Relaxed structures: Hf2Zr4CN5

One point defect at a time was put into Hf2Zr4CN5: C-on-N antisite (site 2 of 5); N vacancy (site 5 of 5); Zr vacancy (site 4 of 4). The perfect cell has 36 atoms. Its lattice was held, and the atoms relaxed.

A neutral C-on-N antisite (site 2 of 5) in Hf2Zr4CN5 (P3m1), 36-atom cell, relaxed in PBEsol (VASP):
{"group": "P31m", "cell": {"a": 5.58, "c": 15.769}, "sites": [["C", "1a", 0, 0, 0.8341], ["C", "3c", 0, 0.667, 0.667], ["Hf", "3c", 0, 0.3325, 0.7492], ["Hf", "3c", 0, 0.6665, 0.4151], ["N", "1a", 0, 0, 0.3363], ["N", "2b", "1/3", "2/3", 0.3363], ["N", "2b", "1/3", "2/3", 0.8339], ["N", "3c", 0, 0.3321, 0.0012], ["N", "3c", 0, 0.3334, 0.4939], ["N", "3c", 0, 0.6661, 0.1673], ["Zr", "1a", 0, 0, 0.085], ["Zr", "1a", 0, 0, 0.583], ["Zr", "2b", "1/3", "2/3", 0.0841], ["Zr", "2b", "1/3", "2/3", 0.5836], ["Zr", "3c", 0, 0.3334, 0.2505], ["Zr", "3c", 0, 0.6691, 0.9177]]}

A neutral N vacancy (site 5 of 5) in Hf2Zr4CN5 (P3m1), 36-atom cell, relaxed in PBEsol (VASP):
{"group": "P31m", "cell": {"a": 5.58, "c": 15.769}, "sites": [["C", "1a", 0, 0, 0.6682], ["C", "2b", "1/3", "2/3", 0.6683], ["Hf", "1a", 0, 0, 0.4141], ["Hf", "2b", "1/3", "2/3", 0.4152], ["Hf", "3c", 0, 0.6667, 0.749], ["N", "2b", "1/3", "2/3", 0.1669], ["N", "3c", 0, 0.3314, 0.8338], ["N", "3c", 0, 0.332, 0.3369], ["N", "3c", 0, 0.6688, 0.9998], ["N", "3c", 0, 0.6688, 0.4943], ["Zr", "1a", 0, 0, 0.9193], ["Zr", "2b", "1/3", "2/3", 0.9183], ["Zr", "3c", 0, 0.3334, 0.5841], ["Zr", "3c", 0, 0.3451, 0.0822], ["Zr", "3c", 0, 0.6554, 0.2513]]}

A neutral Zr vacancy (site 4 of 4) in Hf2Zr4CN5 (P3m1), 36-atom cell, relaxed in PBEsol (VASP):
{"group": "P31m", "cell": {"a": 5.58, "c": 15.769}, "sites": [["C", "3c", 0, 0.667, 0.6686], ["Hf", "3c", 0, 0.3328, 0.7501], ["Hf", "3c", 0, 0.669, 0.4145], ["N", "1a", 0, 0, 0.3366], ["N", "1a", 0, 0, 0.8337], ["N", "2b", "1/3", "2/3", 0.3345], ["N", "2b", "1/3", "2/3", 0.836], ["N", "3c", 0, 0.3334, 0.4937], ["N", "3c", 0, 0.346, 0.9976], ["N", "3c", 0, 0.655, 0.1691], ["Zr", "1a", 0, 0, 0.5841], ["Zr", "2b", "1/3", "2/3", 0.0853], ["Zr", "2b", "1/3", "2/3", 0.5837], ["Zr", "3c", 0, 0.3202, 0.2465], ["Zr", "3c", 0, 0.6759, 0.9209]]}
